Relaxed structures: ScRhGaAl4

In ScRhGaAl4, one Al atom in 16 was replaced by Zn, Cd or In. All runs used one cell of 28 atoms, in which the atoms and the lattice relaxed.

Zn substituting for Al in ScRhGaAl4 (P4/mmm), 1 in 16, relaxed in r2SCAN:
28
Lattice="8.3558 0 0 0 -8.3725 0 4.1779 -4.1863 -6.6915" pbc="T T T"
Sc 4.178 -8.363 -6.69
Sc 8.356 -8.359 -6.688
Ga 6.266 -6.279 -6.69
Ga 10.445 -6.279 -6.69
Sc 4.178 -4.196 -6.69
Sc 8.356 -4.2 -6.688
Zn 4.178 -10.466 -4.774
Al 8.356 -10.466 -4.709
Al 6.245 -8.403 -4.694
Al 10.466 -8.403 -4.694
Al 4.178 -6.279 -4.692
Al 8.356 -6.279 -4.701
Al 6.245 -4.156 -4.694
Al 10.466 -4.156 -4.694
Rh 8.356 -8.375 -3.352
Rh 8.356 -4.184 -3.352
Rh 4.178 -8.341 -3.314
Rh 4.178 -4.218 -3.314
Al 4.178 -2.093 -2.058
Al 2.086 -8.37 -1.983
Al 6.269 -8.37 -1.983
Al 4.178 -6.279 -1.971
Al 8.356 -6.279 -1.985
Al 2.086 -4.189 -1.983
Al 6.269 -4.189 -1.983
Al 8.356 -2.093 -1.992
Ga 2.085 -6.279 -0.001
Ga 6.271 -6.279 -0.001

Zn substituting for Al in ScRhGaAl4 (P4/mmm), 1 in 16, relaxed in PBEsol:
28
Lattice="8.3173 0 0 0 -8.3329 0 4.1587 -4.1664 -6.6806" pbc="T T T"
Sc 4.159 -8.324 -6.679
Sc 8.317 -8.321 -6.677
Ga 6.238 -6.25 -6.678
Ga 10.396 -6.25 -6.678
Sc 4.159 -4.176 -6.679
Sc 8.317 -4.179 -6.677
Zn 4.159 -10.416 -4.773
Al 8.317 -10.416 -4.708
Al 6.216 -8.368 -4.693
Al 10.418 -8.368 -4.693
Al 4.159 -6.25 -4.692
Al 8.317 -6.25 -4.7
Al 6.216 -4.131 -4.693
Al 10.418 -4.131 -4.693
Rh 4.159 -8.303 -3.311
Rh 8.317 -8.335 -3.347
Rh 4.159 -4.196 -3.311
Rh 8.317 -4.164 -3.347
Al 4.159 -2.083 -2.05
Al 2.077 -8.33 -1.973
Al 6.241 -8.33 -1.973
Al 4.159 -6.25 -1.962
Al 8.317 -6.25 -1.977
Al 2.077 -4.169 -1.973
Al 6.241 -4.169 -1.973
Al 8.317 -2.083 -1.982
Ga 2.073 -6.25 0.001
Ga 6.245 -6.25 0.001

Zn substituting for Al in ScRhGaAl4 (P4/mmm), 1 in 16, relaxed in HSE06:
28
Lattice="8.3524 0 0 0 -8.3755 0 4.1762 -4.1877 -6.7062" pbc="T T T"
Sc 8.352 -8.361 -6.702
Ga 6.263 -6.282 -6.705
Ga 10.441 -6.282 -6.705
Sc 8.352 -4.202 -6.702
Zn 4.176 -10.469 -4.777
Al 8.352 -10.469 -4.712
Al 6.239 -8.401 -4.696
Al 10.465 -8.401 -4.696
Al 4.176 -6.282 -4.692
Al 8.352 -6.282 -4.705
Al 6.239 -4.162 -4.696
Al 10.465 -4.162 -4.696
Rh 8.352 -8.377 -3.363
Rh 8.352 -4.186 -3.363
Rh 4.176 -8.339 -3.314
Rh 4.176 -4.224 -3.314
Al 4.176 -2.094 -2.07
Al 2.084 -8.372 -1.996
Al 6.269 -8.372 -1.996
Al 4.176 -6.282 -1.978
Al 8.352 -6.282 -1.999
Al 2.084 -4.191 -1.996
Al 6.269 -4.191 -1.996
Al 8.352 -2.094 -2.009
Ga 2.083 -6.282 -0.002
Ga 6.269 -6.282 -0.002
Sc 8.352 -4.171 -0.003
Sc 8.352 -0.016 -0.003

Cd substituting for Al in ScRhGaAl4 (P4/mmm), 1 in 16, relaxed in r2SCAN:
28
Lattice="8.3699 0 0 0 -8.4364 0 4.1849 -4.2182 -6.7278" pbc="T T T"
Sc 8.37 -8.416 -6.716
Sc 8.37 -4.239 -6.716
Cd 4.185 -10.546 -4.854
Al 8.37 -10.546 -4.738
Al 6.255 -8.415 -4.712
Al 10.485 -8.415 -4.712
Al 4.185 -6.327 -4.694
Al 8.37 -6.327 -4.716
Al 6.255 -4.239 -4.712
Al 10.485 -4.239 -4.712
Rh 8.37 -8.437 -3.376
Rh 8.37 -4.218 -3.376
Rh 4.185 -8.368 -3.283
Rh 4.185 -4.286 -3.283
Al 2.085 -8.432 -1.993
Al 6.285 -8.432 -1.993
Al 4.185 -6.327 -1.957
Al 8.37 -6.327 -1.992
Al 2.085 -4.222 -1.993
Al 6.285 -4.222 -1.993
Al 4.185 -2.109 -2.035
Al 8.37 -2.109 -2.034
Ga 2.117 -6.327 -0.041
Ga 6.253 -6.327 -0.041
Sc 8.37 -4.148 -0.028
Ga 2.096 -2.109 -0.001
Ga 6.274 -2.109 -0.001
Sc 8.37 -0.07 -0.028

Cd substituting for Al in ScRhGaAl4 (P4/mmm), 1 in 16, relaxed in PBEsol:
28
Lattice="8.3299 0 0 0 -8.3959 0 4.1649 -4.198 -6.7148" pbc="T T T"
Sc 8.33 -8.376 -6.703
Sc 8.33 -4.218 -6.703
Cd 4.165 -10.495 -4.85
Al 8.33 -10.495 -4.735
Al 6.224 -8.382 -4.709
Al 10.435 -8.382 -4.709
Al 4.165 -6.297 -4.693
Al 8.33 -6.297 -4.715
Al 6.224 -4.212 -4.709
Al 10.435 -4.212 -4.709
Rh 8.33 -8.396 -3.37
Rh 8.33 -4.198 -3.37
Rh 4.165 -8.33 -3.279
Rh 4.165 -4.264 -3.279
Al 2.074 -8.392 -1.982
Al 6.255 -8.392 -1.982
Al 8.33 -6.297 -1.985
Al 2.074 -4.202 -1.982
Al 6.255 -4.202 -1.982
Al 4.165 -2.099 -2.032
Al 8.33 -2.099 -2.024
Al 4.165 -6.297 -1.946
Ga 2.105 -6.297 -0.035
Ga 6.225 -6.297 -0.035
Sc 8.33 -4.13 -0.028
Ga 2.086 -2.099 -0.001
Ga 6.244 -2.099 -0.001
Sc 8.33 -0.068 -0.028

Cd substituting for Al in ScRhGaAl4 (P4/mmm), 1 in 16, relaxed in HSE06:
28
Lattice="8.3661 0 0 0 -8.436 0 4.1831 -4.218 -6.7403" pbc="T T T"
Sc 8.366 -8.414 -6.729
Sc 8.366 -4.24 -6.729
Cd 4.183 -10.545 -4.855
Al 8.366 -10.545 -4.739
Al 6.248 -8.415 -4.712
Al 10.484 -8.415 -4.712
Al 4.183 -6.327 -4.693
Al 8.366 -6.327 -4.719
Al 6.248 -4.239 -4.712
Al 10.484 -4.239 -4.712
Rh 8.366 -8.436 -3.387
Rh 8.366 -4.218 -3.387
Rh 4.183 -8.364 -3.283
Rh 4.183 -4.29 -3.283
Al 2.082 -8.431 -2.005
Al 6.284 -8.431 -2.005
Al 4.183 -6.327 -1.965
Al 8.366 -6.327 -2.008
Al 2.082 -4.223 -2.005
Al 6.284 -4.223 -2.005
Al 4.183 -2.109 -2.049
Al 8.366 -2.109 -2.048
Ga 2.113 -6.327 -0.037
Ga 6.253 -6.327 -0.037
Sc 8.366 -4.146 -0.031
Ga 2.094 -2.109 -0.003
Ga 6.272 -2.109 -0.003
Sc 8.366 -0.072 -0.031

In substituting for Al in ScRhGaAl4 (P4/mmm), 1 in 16, relaxed in r2SCAN:
28
Lattice="8.3879 0 0 0 -8.4442 0 4.194 -4.2221 -6.7238" pbc="T T T"
Sc 8.388 -8.436 -6.714
Sc 8.388 -4.23 -6.714
In 4.194 -10.555 -4.818
Al 8.388 -10.555 -4.728
Al 6.29 -8.386 -4.711
Al 10.486 -8.386 -4.711
Al 4.194 -6.333 -4.701
Al 8.388 -6.333 -4.714
Al 6.29 -4.28 -4.711
Al 10.486 -4.28 -4.711
Rh 8.388 -8.444 -3.366
Rh 8.388 -4.222 -3.366
Rh 4.194 -8.394 -3.301
Rh 4.194 -4.272 -3.301
Al 2.091 -8.443 -1.993
Al 6.297 -8.443 -1.993
Al 4.194 -6.333 -1.979
Al 8.388 -6.333 -1.996
Al 2.091 -4.223 -1.993
Al 6.297 -4.223 -1.993
Al 4.194 -2.111 -1.982
Al 8.388 -2.111 -2.026
Ga 2.139 -6.333 -0.055
Ga 6.249 -6.333 -0.055
Sc 8.388 -4.168 -0.022
Ga 2.1 -2.111 -0.005
Ga 6.288 -2.111 -0.005
Sc 8.388 -0.054 -0.022

In substituting for Al in ScRhGaAl4 (P4/mmm), 1 in 16, relaxed in PBEsol:
28
Lattice="8.35 0 0 0 -8.4069 0 4.175 -4.2035 -6.7092" pbc="T T T"
Sc 8.35 -8.398 -6.7
Sc 8.35 -4.212 -6.7
In 4.175 -10.509 -4.815
Al 8.35 -10.509 -4.724
Al 6.261 -8.351 -4.707
Al 10.439 -8.351 -4.707
Al 4.175 -6.305 -4.699
Al 8.35 -6.305 -4.71
Al 6.261 -4.259 -4.707
Al 10.439 -4.259 -4.707
Rh 8.35 -8.407 -3.358
Rh 8.35 -4.203 -3.358
Rh 4.175 -8.359 -3.295
Rh 4.175 -4.251 -3.295
Al 2.081 -8.407 -1.982
Al 6.269 -8.407 -1.982
Al 4.175 -6.305 -1.968
Al 8.35 -6.305 -1.986
Al 2.081 -4.203 -1.982
Al 6.269 -4.203 -1.982
Al 4.175 -2.102 -1.977
Al 8.35 -2.102 -2.015
Ga 2.13 -6.305 -0.05
Ga 6.22 -6.305 -0.05
Sc 8.35 -4.151 -0.021
Ga 2.091 -2.102 -0.006
Ga 6.259 -2.102 -0.006
Sc 8.35 -0.053 -0.021

In substituting for Al in ScRhGaAl4 (P4/mmm), 1 in 16, relaxed in HSE06:
28
Lattice="8.3846 0 0 0 -8.4416 0 4.1923 -4.2208 -6.733" pbc="T T T"
Sc 8.385 -8.433 -6.723
Sc 8.385 -4.229 -6.723
In 4.192 -10.552 -4.817
Al 8.385 -10.552 -4.728
Al 6.286 -8.385 -4.709
Al 10.483 -8.385 -4.709
Al 4.192 -6.331 -4.7
Al 8.385 -6.331 -4.714
Al 6.286 -4.277 -4.709
Al 10.483 -4.277 -4.709
Rh 8.385 -8.442 -3.373
Rh 8.385 -4.221 -3.373
Rh 4.192 -8.39 -3.303
Rh 4.192 -4.272 -3.303
Al 2.089 -8.44 -2.003
Al 6.296 -8.44 -2.003
Al 4.192 -6.331 -1.988
Al 8.385 -6.331 -2.009
Al 2.089 -4.222 -2.003
Al 6.296 -4.222 -2.003
Al 4.192 -2.11 -1.994
Al 8.385 -2.11 -2.038
Ga 2.134 -6.331 -0.05
Ga 6.251 -6.331 -0.05
Sc 8.385 -4.166 -0.024
Ga 2.099 -2.11 -0.006
Ga 6.286 -2.11 -0.006
Sc 8.385 -0.054 -0.024
